Relaxed structures: ZrSeTe

A uniaxial stress strained a sheet of ZrSeTe in its plane, at right angles to a shortest lattice vector. Positive strain is tensile. The atoms and the rest of the lattice relaxed, so that the only stress is the imposed one.

A sheet of ZrSeTe, -1.6% uniaxial strain in its plane, at right angles to a shortest lattice vector, relaxed in PBEsol (GPAW):
3
Lattice="0 3.8085 0 -3.2362 -1.9042 0 0 0 16.4294" pbc="T T F"
Te -2.168 0 6.502
Zr -0.003 0 8.41
Se -1.064 1.904 9.919

A sheet of ZrSeTe, -0.8% uniaxial strain in its plane, at right angles to a shortest lattice vector, relaxed in PBEsol (GPAW):
3
Lattice="0 3.8023 0 -3.2625 -1.9012 0 0 0 16.4294" pbc="T T F"
Te -2.181 0 6.508
Zr -0.001 0 8.41
Se -1.081 1.901 9.912

A sheet of ZrSeTe, +0.8% uniaxial strain in its plane, at right angles to a shortest lattice vector, relaxed in PBEsol (GPAW):
3
Lattice="0 3.793 0 -3.3151 -1.8965 0 0 0 16.4294" pbc="T T F"
Te -2.204 0 6.523
Zr 0 0 8.411
Se -1.111 1.896 9.897

A sheet of ZrSeTe, +1.6% uniaxial strain in its plane, at right angles to a shortest lattice vector, relaxed in PBEsol (GPAW):
3
Lattice="0 3.7868 0 -3.3414 -1.8934 0 0 0 16.4294" pbc="T T F"
Te -2.217 0 6.529
Zr -3.339 1.893 8.411
Se -1.127 1.893 9.891

A sheet of ZrSeTe, +1.6% uniaxial strain in its plane, at right angles to a shortest lattice vector, other dimensions held, relaxed in PBEsol (GPAW):
3
Lattice="0 3.7976 0 -3.3414 -1.8988 0 0 0 16.4294" pbc="T T F"
Te -2.215 0 6.532
Zr -0.002 0 8.411
Se -1.124 1.899 9.888
